Relaxed structures: CsPbClBr2

In CsPbClBr2, every Cl atom was replaced by H, F or I. Each began in the structure of CsPbClBr2, and the atoms and the lattice relaxed within its symmetry.

CsPbHBr2 (P4/mmm), unstable to distortion according to a learned potential, relaxed in LDA (GPAW):
{"group": "P4/mmm", "cell": {"a": 5.881, "c": 4.416}, "sites": [["Br", "2e", 0, 0.5, 0.5], ["Cs", "1a", 0, 0, 0], ["H", "1c", 0.5, 0.5, 0], ["Pb", "1d", 0.5, 0.5, 0.5]]}

CsPbFBr2 (P4/mmm), unstable to distortion according to a learned potential, relaxed in LDA (GPAW):
{"group": "P4/mmm", "cell": {"a": 5.897, "c": 4.625}, "sites": [["Br", "2e", 0, 0.5, 0.5], ["Cs", "1a", 0, 0, 0], ["F", "1c", 0.5, 0.5, 0], ["Pb", "1d", 0.5, 0.5, 0.5]]}

CsPbIBr2 (P4/mmm), unstable to distortion according to a learned potential, relaxed in LDA (GPAW):
{"group": "P4/mmm", "cell": {"a": 5.779, "c": 6.174}, "sites": [["Br", "2e", 0, 0.5, 0.5], ["Cs", "1a", 0, 0, 0], ["I", "1c", 0.5, 0.5, 0], ["Pb", "1d", 0.5, 0.5, 0.5]]}
